Relaxed structures: CaPt2

The amount of Au in CaPt2 was varied, by putting it in place of one Pt atom in cells of 24 and 6 atoms. In each cell the atoms and the lattice relaxed.

CaPt2 (Fd-3m), relaxed in PW91 (VASP):
{"group": "Fd-3m", "origin": 2, "cell": {"a": 7.725}, "sites": [["Ca", "8b", 0.125, 0.125, 0.625], ["Pt", "16c", 0, 0, 0]]}

Au substituting for Pt in CaPt2 (Fd-3m), 6.25% Au, relaxed in r2SCAN (VASP):
{"group": "R-3m", "cell": {"a": 10.856, "c": 13.303}, "sites": [["Au", "3a", 0, 0, 0], ["Ca", "6c", 0, 0, 0.3764], ["Ca", "18h", 0.0024, 0.5012, 0.375], ["Pt", "9e", 0, 0.5, 0], ["Pt", "18g", 0, 0.2504, 0.5], ["Pt", "18h", 0.0833, 0.1667, 0.169]]}

Au substituting for Pt in CaPt2 (Fd-3m), 6.25% Au, relaxed in PBE (Quantum ESPRESSO):
{"group": "R-3m", "cell": {"a": 10.918, "c": 13.377}, "sites": [["Au", "3a", 0, 0, 0], ["Ca", "6c", 0, 0, 0.3764], ["Ca", "18h", 0.0025, 0.5013, 0.375], ["Pt", "9e", 0, 0.5, 0], ["Pt", "18g", 0, 0.2504, 0.5], ["Pt", "18h", 0.0833, 0.1667, 0.1692]]}

Au substituting for Pt in CaPt2 (Fd-3m), 6.25% Au, relaxed in PW91 (VASP):
{"group": "R-3m", "cell": {"a": 10.948, "c": 13.418}, "sites": [["Au", "3a", 0, 0, 0], ["Ca", "6c", 0, 0, 0.3764], ["Ca", "18h", 0.0026, 0.5013, 0.3751], ["Pt", "9e", 0, 0.5, 0], ["Pt", "18g", 0, 0.2504, 0.5], ["Pt", "18h", 0.0833, 0.1667, 0.1691]]}

Au substituting for Pt in CaPt2 (Fd-3m), 6.25% Au, relaxed in PBEsol (SIESTA):
{"group": "R-3m", "cell": {"a": 10.781, "c": 13.225}, "sites": [["Au", "3a", 0, 0, 0], ["Ca", "6c", 0, 0, 0.3765], ["Ca", "18h", 0.0026, 0.5013, 0.3751], ["Pt", "9e", 0, 0.5, 0], ["Pt", "18g", 0, 0.2504, 0.5], ["Pt", "18h", 0.0834, 0.1667, 0.1693]]}

Au substituting for Pt in CaPt2 (Fd-3m), 25% Au, relaxed in r2SCAN (VASP) (doubtful):
{"group": "R-3m", "cell": {"a": 5.471, "c": 13.392}, "sites": [["Au", "3b", 0, 0, 0.5], ["Ca", "6c", 0, 0, 0.1233], ["Pt", "9e", 0, 0.5, 0]]}

Au substituting for Pt in CaPt2 (Fd-3m), 25% Au, relaxed in PBE (Quantum ESPRESSO):
{"group": "R-3m", "cell": {"a": 5.5, "c": 13.487}, "sites": [["Au", "3a", 0, 0, 0], ["Ca", "6c", 0, 0, 0.3769], ["Pt", "9d", 0, 0.5, 0.5]]}

Au substituting for Pt in CaPt2 (Fd-3m), 25% Au, relaxed in PW91 (VASP):
{"group": "R-3m", "cell": {"a": 5.516, "c": 13.524}, "sites": [["Au", "3a", 0, 0, 0], ["Ca", "6c", 0, 0, 0.3769], ["Pt", "9d", 0, 0.5, 0.5]]}

Au substituting for Pt in CaPt2 (Fd-3m), 25% Au, relaxed in PBEsol (SIESTA):
{"group": "R-3m", "cell": {"a": 5.427, "c": 13.358}, "sites": [["Au", "3a", 0, 0, 0], ["Ca", "6c", 0, 0, 0.3771], ["Pt", "9d", 0, 0.5, 0.5]]}
